Relaxed structures: BaNbP2O8

In BaNbP2O8, every P atom was replaced by N, As or Sb. Each began in the structure of BaNbP2O8, and the atoms and the lattice relaxed within its symmetry.

BaNbN2O8 (P-3m1), unstable to distortion according to a learned potential, relaxed in PBEsol (VASP):
{"group": "P-3m1", "cell": {"a": 4.924, "c": 7.426}, "sites": [["Ba", "1a", 0, 0, 0], ["N", "2d", "1/3", "2/3", 0.2631], ["Nb", "1b", 0, 0, 0.5], ["O", "2d", "1/3", "2/3", 0.0874], ["O", "6i", 0.1768, 0.3536, 0.3236]]}

BaNbAs2O8 (P-3m1), unstable to distortion according to a learned potential, relaxed in PBEsol (VASP):
{"group": "P-3m1", "cell": {"a": 5.559, "c": 7.234}, "sites": [["As", "2d", "1/3", "2/3", 0.2543], ["Ba", "1a", 0, 0, 0], ["Nb", "1b", 0, 0, 0.5], ["O", "2d", "1/3", "2/3", 0.023], ["O", "6i", 0.1608, 0.3216, 0.3271]]}

BaNbSb2O8 (P-3m1), unstable to distortion according to a learned potential, relaxed in PBEsol (VASP):
{"group": "P-3m1", "cell": {"a": 5.903, "c": 7.135}, "sites": [["Ba", "1a", 0, 0, 0], ["Nb", "1b", 0, 0, 0.5], ["O", "2d", "1/3", "2/3", 0.9894], ["O", "6i", 0.1503, 0.3005, 0.3268], ["Sb", "2d", "1/3", "2/3", 0.2508]]}

BaNbSb2O8 (P-3m1), held on the lattice of BaNbP2O8, relaxed in r2SCAN (VASP):
{"group": "P-3m1", "cell": {"a": 5.245, "c": 7.404}, "sites": [["Ba", "1a", 0, 0, 0], ["Nb", "1b", 0, 0, 0.5], ["O", "2d", "1/3", "2/3", 0.9393], ["O", "6i", 0.1588, 0.3175, 0.3296], ["Sb", "2d", "1/3", "2/3", 0.1997]]}

BaNbSb2O8 (P-3m1), held on the lattice of BaNbP2O8, relaxed in PBEsol (VASP):
{"group": "P-3m1", "cell": {"a": 5.245, "c": 7.33}, "sites": [["Ba", "1a", 0, 0, 0], ["Nb", "1b", 0, 0, 0.5], ["O", "2d", "1/3", "2/3", 0.9312], ["O", "6i", 0.1583, 0.3166, 0.3283], ["Sb", "2d", "1/3", "2/3", 0.1951]]}
